Relaxed structures: CdZn3Se3Te

In CdZn3Se3Te, every Cd atom was replaced by Be, Mg, Hg or Pb. Each began in the structure of CdZn3Se3Te, and the atoms and the lattice relaxed within its symmetry.

CdZn3Se3Te (Pmm2), relaxed in HISS (our DFT code):
{"group": "Pmm2", "cell": {"a": 4.156, "b": 4.157, "c": 11.805}, "sites": [["Cd", "1d", 0.5, 0.5, 0.7551], ["Se", "1b", 0, 0.5, 0.8915], ["Se", "1c", 0.5, 0, 0.1203], ["Se", "1c", 0.5, 0, 0.6185], ["Te", "1b", 0, 0.5, 0.3697], ["Zn", "1a", 0, 0, 0.0054], ["Zn", "1a", 0, 0, 0.5036], ["Zn", "1d", 0.5, 0.5, 0.2357]]}

BeZn3Se3Te (Pmm2), relaxed in HSE06 (our DFT code):
{"group": "Pmm2", "cell": {"a": 4.004, "b": 4.005, "c": 11.422}, "sites": [["Be", "1d", 0.5, 0.5, 0.245], ["Se", "1b", 0, 0.5, 0.347], ["Se", "1b", 0, 0.5, 0.8906], ["Se", "1c", 0.5, 0, 0.1432], ["Te", "1c", 0.5, 0, 0.6193], ["Zn", "1a", 0, 0, 0.0165], ["Zn", "1a", 0, 0, 0.4739], ["Zn", "1d", 0.5, 0.5, 0.7646]]}

BeZn3Se3Te (Pmm2), relaxed in PBEsol (our DFT code):
{"group": "Pmm2", "cell": {"a": 3.971, "b": 3.971, "c": 11.267}, "sites": [["Be", "1d", 0.5, 0.5, 0.2449], ["Se", "1b", 0, 0.5, 0.3476], ["Se", "1b", 0, 0.5, 0.8904], ["Se", "1c", 0.5, 0, 0.1425], ["Te", "1c", 0.5, 0, 0.6195], ["Zn", "1a", 0, 0, 0.016], ["Zn", "1a", 0, 0, 0.4742], ["Zn", "1d", 0.5, 0.5, 0.7648]]}

BeZn3Se3Te (Pmm2), relaxed in r2SCAN (our DFT code):
{"group": "Pmm2", "cell": {"a": 3.996, "b": 3.997, "c": 11.346}, "sites": [["Be", "1d", 0.5, 0.5, 0.2448], ["Se", "1b", 0, 0.5, 0.3481], ["Se", "1b", 0, 0.5, 0.8904], ["Se", "1c", 0.5, 0, 0.1418], ["Te", "1c", 0.5, 0, 0.6197], ["Zn", "1a", 0, 0, 0.0157], ["Zn", "1a", 0, 0, 0.4746], ["Zn", "1d", 0.5, 0.5, 0.7648]]}

BeZn3Se3Te (Pmm2), relaxed in HISS (our DFT code):
{"group": "Pmm2", "cell": {"a": 3.986, "b": 3.987, "c": 11.349}, "sites": [["Be", "1d", 0.5, 0.5, 0.2449], ["Se", "1b", 0, 0.5, 0.3478], ["Se", "1b", 0, 0.5, 0.8904], ["Se", "1c", 0.5, 0, 0.1422], ["Te", "1c", 0.5, 0, 0.6195], ["Zn", "1a", 0, 0, 0.016], ["Zn", "1a", 0, 0, 0.4743], ["Zn", "1d", 0.5, 0.5, 0.7647]]}

MgZn3Se3Te (Pmm2), relaxed in PBEsol (our DFT code):
{"group": "Pmm2", "cell": {"a": 4.118, "b": 4.12, "c": 11.624}, "sites": [["Mg", "1d", 0.5, 0.5, 0.7551], ["Se", "1b", 0, 0.5, 0.8861], ["Se", "1c", 0.5, 0, 0.1188], ["Se", "1c", 0.5, 0, 0.624], ["Te", "1b", 0, 0.5, 0.3712], ["Zn", "1a", 0, 0, 0.0022], ["Zn", "1a", 0, 0, 0.5069], ["Zn", "1d", 0.5, 0.5, 0.2356]]}

MgZn3Se3Te (Pmm2), relaxed in HISS (our DFT code):
{"group": "Pmm2", "cell": {"a": 4.135, "b": 4.136, "c": 11.68}, "sites": [["Mg", "1d", 0.5, 0.5, 0.7552], ["Se", "1b", 0, 0.5, 0.8845], ["Se", "1c", 0.5, 0, 0.1183], ["Se", "1c", 0.5, 0, 0.6255], ["Te", "1b", 0, 0.5, 0.3717], ["Zn", "1a", 0, 0, 0.0014], ["Zn", "1a", 0, 0, 0.5078], ["Zn", "1d", 0.5, 0.5, 0.2356]]}

HgZn3Se3Te (Pmm2), relaxed in PBEsol (our DFT code):
{"group": "Pmm2", "cell": {"a": 4.143, "b": 4.143, "c": 11.757}, "sites": [["Hg", "1d", 0.5, 0.5, 0.7551], ["Se", "1b", 0, 0.5, 0.8944], ["Se", "1c", 0.5, 0, 0.1211], ["Se", "1c", 0.5, 0, 0.6155], ["Te", "1b", 0, 0.5, 0.369], ["Zn", "1a", 0, 0, 0.0068], ["Zn", "1a", 0, 0, 0.5023], ["Zn", "1d", 0.5, 0.5, 0.2357]]}

HgZn3Se3Te (Pmm2), relaxed in r2SCAN (our DFT code):
{"group": "Pmm2", "cell": {"a": 4.169, "b": 4.169, "c": 11.853}, "sites": [["Hg", "1d", 0.5, 0.5, 0.7552], ["Se", "1b", 0, 0.5, 0.895], ["Se", "1c", 0.5, 0, 0.1211], ["Se", "1c", 0.5, 0, 0.6151], ["Te", "1b", 0, 0.5, 0.3689], ["Zn", "1a", 0, 0, 0.007], ["Zn", "1a", 0, 0, 0.5021], ["Zn", "1d", 0.5, 0.5, 0.2357]]}

HgZn3Se3Te (Pmm2), relaxed in HISS (our DFT code):
{"group": "Pmm2", "cell": {"a": 4.161, "b": 4.162, "c": 11.81}, "sites": [["Hg", "1d", 0.5, 0.5, 0.7551], ["Se", "1b", 0, 0.5, 0.8926], ["Se", "1c", 0.5, 0, 0.1205], ["Se", "1c", 0.5, 0, 0.6173], ["Te", "1b", 0, 0.5, 0.3696], ["Zn", "1a", 0, 0, 0.0058], ["Zn", "1a", 0, 0, 0.5033], ["Zn", "1d", 0.5, 0.5, 0.2357]]}

PbZn3Se3Te (Pmm2), unstable to distortion according to a learned potential, relaxed in HSE06 (our DFT code):
{"group": "Pmm2", "cell": {"a": 4.233, "b": 4.24, "c": 12.589}, "sites": [["Pb", "1d", 0.5, 0.5, 0.7548], ["Se", "1b", 0, 0.5, 0.9168], ["Se", "1c", 0.5, 0, 0.1294], ["Se", "1c", 0.5, 0, 0.5927], ["Te", "1b", 0, 0.5, 0.3613], ["Zn", "1a", 0, 0, 0.0228], ["Zn", "1a", 0, 0, 0.4857], ["Zn", "1d", 0.5, 0.5, 0.2365]]}

PbZn3Se3Te (Pmm2), unstable to distortion according to a learned potential, relaxed in PBEsol (our DFT code):
{"group": "Pmm2", "cell": {"a": 4.177, "b": 4.183, "c": 12.472}, "sites": [["Pb", "1d", 0.5, 0.5, 0.7548], ["Se", "1b", 0, 0.5, 0.9183], ["Se", "1c", 0.5, 0, 0.1297], ["Se", "1c", 0.5, 0, 0.5913], ["Te", "1b", 0, 0.5, 0.361], ["Zn", "1a", 0, 0, 0.0233], ["Zn", "1a", 0, 0, 0.4853], ["Zn", "1d", 0.5, 0.5, 0.2364]]}

PbZn3Se3Te (Pmm2), unstable to distortion according to a learned potential, relaxed in r2SCAN (our DFT code):
{"group": "Pmm2", "cell": {"a": 4.204, "b": 4.21, "c": 12.572}, "sites": [["Pb", "1d", 0.5, 0.5, 0.7549], ["Se", "1b", 0, 0.5, 0.9185], ["Se", "1c", 0.5, 0, 0.1297], ["Se", "1c", 0.5, 0, 0.5913], ["Te", "1b", 0, 0.5, 0.3608], ["Zn", "1a", 0, 0, 0.0236], ["Zn", "1a", 0, 0, 0.485], ["Zn", "1d", 0.5, 0.5, 0.2364]]}

PbZn3Se3Te (Pmm2), unstable to distortion according to a learned potential, relaxed in HISS (our DFT code):
{"group": "Pmm2", "cell": {"a": 4.203, "b": 4.209, "c": 12.541}, "sites": [["Pb", "1d", 0.5, 0.5, 0.7548], ["Se", "1b", 0, 0.5, 0.9172], ["Se", "1c", 0.5, 0, 0.1295], ["Se", "1c", 0.5, 0, 0.5923], ["Te", "1b", 0, 0.5, 0.3611], ["Zn", "1a", 0, 0, 0.0232], ["Zn", "1a", 0, 0, 0.4853], ["Zn", "1d", 0.5, 0.5, 0.2365]]}

PbZn3Se3Te (Pmm2), unstable to distortion according to a learned potential, relaxed in LDA (CP2K):
{"group": "Pmm2", "cell": {"a": 4.136, "b": 4.142, "c": 12.356}, "sites": [["Pb", "1d", 0.5, 0.5, 0.7549], ["Se", "1b", 0, 0.5, 0.9168], ["Se", "1c", 0.5, 0, 0.1291], ["Se", "1c", 0.5, 0, 0.5928], ["Te", "1b", 0, 0.5, 0.3614], ["Zn", "1a", 0, 0, 0.0224], ["Zn", "1a", 0, 0, 0.4864], ["Zn", "1d", 0.5, 0.5, 0.2361]]}

MgZn3Se3Te (Pmm2), held on the lattice of CdZn3Se3Te, relaxed in HSE06 (our DFT code):
{"group": "Pmm2", "cell": {"a": 4.183, "b": 4.184, "c": 11.876}, "sites": [["Mg", "1d", 0.5, 0.5, 0.7551], ["Se", "1b", 0, 0.5, 0.8838], ["Se", "1c", 0.5, 0, 0.1183], ["Se", "1c", 0.5, 0, 0.6261], ["Te", "1b", 0, 0.5, 0.3719], ["Zn", "1a", 0, 0, 0.0009], ["Zn", "1a", 0, 0, 0.508], ["Zn", "1d", 0.5, 0.5, 0.2359]]}

MgZn3Se3Te (Pmm2), held on the lattice of CdZn3Se3Te, relaxed in PBEsol (our DFT code):
{"group": "Pmm2", "cell": {"a": 4.136, "b": 4.137, "c": 11.73}, "sites": [["Mg", "1d", 0.5, 0.5, 0.7551], ["Se", "1b", 0, 0.5, 0.8862], ["Se", "1c", 0.5, 0, 0.119], ["Se", "1c", 0.5, 0, 0.6237], ["Te", "1b", 0, 0.5, 0.3712], ["Zn", "1a", 0, 0, 0.0024], ["Zn", "1a", 0, 0, 0.5066], ["Zn", "1d", 0.5, 0.5, 0.2358]]}

MgZn3Se3Te (Pmm2), held on the lattice of CdZn3Se3Te, relaxed in r2SCAN (our DFT code):
{"group": "Pmm2", "cell": {"a": 4.163, "b": 4.164, "c": 11.82}, "sites": [["Mg", "1d", 0.5, 0.5, 0.7552], ["Se", "1b", 0, 0.5, 0.8849], ["Se", "1c", 0.5, 0, 0.1184], ["Se", "1c", 0.5, 0, 0.6253], ["Te", "1b", 0, 0.5, 0.3715], ["Zn", "1a", 0, 0, 0.0016], ["Zn", "1a", 0, 0, 0.5074], ["Zn", "1d", 0.5, 0.5, 0.2358]]}

MgZn3Se3Te (Pmm2), held on the lattice of CdZn3Se3Te, relaxed in HISS (our DFT code):
{"group": "Pmm2", "cell": {"a": 4.156, "b": 4.157, "c": 11.805}, "sites": [["Mg", "1d", 0.5, 0.5, 0.7551], ["Se", "1b", 0, 0.5, 0.8847], ["Se", "1c", 0.5, 0, 0.1185], ["Se", "1c", 0.5, 0, 0.6253], ["Te", "1b", 0, 0.5, 0.3717], ["Zn", "1a", 0, 0, 0.0015], ["Zn", "1a", 0, 0, 0.5075], ["Zn", "1d", 0.5, 0.5, 0.2358]]}
